Computed properties of GeSSe (Pccm)

This crystal was built from SiSSe (Ima2) by replacing Si by Sn, then rearranging the S and Se atoms into a pattern of space group Pccm, then replacing Sn by Ge.

The geometry is from r2SCAN+D3(BJ) (our DFT code, 500 eV cutoff) under symmetry constraints. Single-point runs followed with the hybrid HSE06+D3(BJ) (VASP). Values from rVV10 (our DFT code) follow a separate relaxation.

Computing times, on virtual CPUs of a shared AMD EPYC server
Method | k-points | One run
r2SCAN+D3(BJ) (our DFT code) | 4×4×3 | 82 s on 1 CPU
r2SCAN+D3(BJ) (VASP) | 4×4×3 | not given
rVV10 (our DFT code) | 4×4×3 | 50 s on 1 CPU
mBJ (VASP) | 4×4×3 | not given
MN15-L (VASP) | 4×4×3 | not given
HSE06+D3(BJ) (VASP) | 2×2×2 | not given
r2SCAN50 (our DFT code) | 2×2×2 | 2.1 min on 1 CPU
One run is the wall time to compute the 12-atom cell from scratch, at fixed geometry with those k-points, plus any analysis of its bands, orbitals and charges, which differs between methods.

The formation energy's elemental references include the S8 molecule.

Property | Method and value
Band gap (eV) | r2SCAN+D3(BJ) gives 1.42, HSE06+D3(BJ) gives 2.17, rVV10 gives 0.63
Formation energy (eV/atom) | r2SCAN+D3(BJ) gives −0.345, rVV10 gives −0.261
Volume per atom (Å³) | r2SCAN+D3(BJ) gives 27.62, rVV10 gives 27.69
Harmonic-mean electron mass (m_e) | r2SCAN+D3(BJ) gives 0.565, rVV10 gives 0.504

In r2SCAN+D3(BJ) the gap is indirect; the valence edge is mainly Se p; the conduction edge is mainly Se p and Ge s. r2SCAN50 typically makes a semiconductor's gap 2.2 eV too wide. The hybrid r2SCAN50 in our DFT code disagrees on the band gap, giving 4.64 eV. Local-orbital LDA in the program SIESTA disagrees on the volume per atom, giving 24.68 Å³.

At 0 K, rVV10 finds almost no stiffness against one strain.

The crystal is orthorhombic (Pccm). Its primitive cell in fractional coordinates:
a, b, c = 6.049, 5.975, 9.17 Å; α, β, γ = 90°, 90°, 90°
Ge 0.9972 0 0
Ge 0.4972 0.5 0.5
Ge 0.9972 0.5 0
Ge 0.4972 0 0.5
S 0.2926 0.75 0.3781
S 0.2926 0.25 0.6219
S 0.7018 0.25 0.3781
S 0.7018 0.75 0.6219
Se 0.7755 0.25 0.8654
Se 0.7755 0.75 0.1346
Se 0.2189 0.75 0.8654
Se 0.2189 0.25 0.1346